LiDyPCl (R3m)

The starting structure is that of LiDySe2 (R-3m), with Se replaced by equal parts of P and Cl in one ordered arrangement.

The geometry is from PBE+D3(BJ) (VASP, 520 eV cutoff) under symmetry constraints. Single-point runs followed with r2SCAN+D3(BJ) (VASP) and all-electron WC (FLEUR).

Computing times, on virtual CPUs of a shared server
Method | k-points | One run
PBE+D3(BJ) (VASP) | 12×12×12 | not given
WC (FLEUR) | 12×12×12 | 22 min on 4 CPUs
r2SCAN+D3(BJ) (VASP) | 12×12×12 | not given
One run is the wall time to compute the 4-atom cell from scratch, at fixed geometry with those k-points, plus any analysis of its bands, orbitals and charges, which differs between methods.

A machine-learned potential finds that this structure, once disturbed, distorts and gains at least 26 meV per atom. The density of states is a broadened average over interpolated bands, and can be 20% or more from the value at the Fermi level itself. PBE+D3(BJ): Without U the 4f levels lie too near the Fermi level. r2SCAN+D3(BJ): Without U the 4f levels lie too near the Fermi level. WC: The open 4f shell is treated as ordinary bands, which puts it at or too near the Fermi level, so gaps aren't realistic. The Fermi velocity is from interpolated bands, which at times puts it 10 to 20% too low. The spins were started parallel, and another order may lie lower.

The crystal is trigonal (R3m). Its primitive cell in fractional coordinates:
a, b, c = 3.927, 3.927, 6.731 Å; α, β, γ = 90°, 106.96°, 120°
Li 0.0417 0.5209 0.5626
P 0.4894 0.2447 0.7341
Cl 0.4923 0.7462 0.2385
Dy 0.9765 0.9883 0.9648

Property | Method and value
Spin moment per atom (μB) | PBE+D3(BJ) gives 1.25, r2SCAN+D3(BJ) gives 1.25, WC gives 1.25
Volume per atom (Å³) | PBE+D3(BJ) gives 21.16
Density of states at E_F (states/eV per atom) | PBE+D3(BJ) gives 1.21, r2SCAN+D3(BJ) gives 0.81, WC gives 3.69
Mean Fermi velocity (10⁵ m/s) | PBE+D3(BJ) gives 0.6, r2SCAN+D3(BJ) gives 0.7, WC gives 0.1

It has no band gap in PBE+D3(BJ), and the states at the Fermi level are mainly Dy f.